Relaxed structures: TiSnS4

Sheets with different numbers of (100) layers were taken from layered TiSnS4, stacked as in the bulk. Indices refer to the conventional cell of the ordered crystal (C2/m). On the hexagonal axes of the simpler crystal in which Ti and Sn aren't told apart, (100) is of the type {0001}. Each sheet stands free in vacuum, and its atoms and in-plane lattice relaxed.

TiSnS4 (C2/m), relaxed in PBE+D3(BJ) (GPAW):
{"group": "C2/m", "cell": {"a": 22.954, "b": 3.523, "c": 6.248, "beta": 104.65}, "sites": [["S", "4i", 0.0594, 0.5, 0.2449], ["S", "4i", 0.0619, 0, 0.7157], ["S", "4i", 0.1886, 0, 0.5339], ["S", "4i", 0.1895, 0.5, 0.0074], ["Sn", "4i", 0.1242, 0, 0.1255], ["Ti", "4i", 0.1254, 0.5, 0.6248]]}
